Relaxed structures: Ni2MnIn

One point defect at a time was put into Ni2MnIn: Mn vacancy; In-on-Mn antisite. The perfect cell has 32 atoms. Its lattice was held, and the atoms relaxed.

A neutral In-on-Mn antisite in Ni2MnIn (Fm-3m), 32-atom cell, spin-polarized, relaxed in PBEsol (VASP):
{"group": "Fm-3m", "cell": {"a": 11.918}, "sites": [["In", "4b", 0, 0, 0.5], ["In", "8c", 0.25, 0.25, 0.25], ["In", "24e", 0, 0, 0.2467], ["Mn", "4a", 0, 0, 0], ["Mn", "24d", 0, 0.25, 0.25], ["Ni", "32f", 0.1256, 0.1256, 0.1256], ["Ni", "32f", 0.1272, 0.1272, 0.3728]]}
